Relaxed structures: Ti2Ga

Films of Ti2Ga were cut with (10-10) or (11-20) faces. Each has the bulk's composition, and bare surfaces. The in-plane lattice was held at the bulk's, and all atoms relaxed.

The (11-20) surface of Ti2Ga (P63/mmc), 9.0 Å film, relaxed in PBEsol (GPAW):
24
Lattice="5.3947 0 0 0 7.7576 0 0 0 19.7183" pbc="T T F"
Ga 4.046 1.39 6.425
Ga 1.349 6.367 6.425
Ti 1.349 1.246 6.525
Ti 4.046 6.511 6.525
Ti 0 3.879 6.618
Ti 2.697 3.879 6.618
Ti 0 0 8.642
Ti 2.697 0 8.642
Ti 4.046 2.597 8.736
Ti 1.349 5.161 8.736
Ga 1.349 2.58 8.764
Ga 4.046 5.177 8.764
Ti 1.349 1.282 10.983
Ga 4.046 1.299 10.955
Ga 1.349 6.459 10.955
Ti 4.046 6.476 10.983
Ti 0 3.879 11.077
Ti 2.697 3.879 11.077
Ti 0 0 13.1
Ti 2.697 0 13.1
Ti 4.046 2.632 13.193
Ti 1.349 5.125 13.193
Ga 1.349 2.488 13.294
Ga 4.046 5.269 13.294
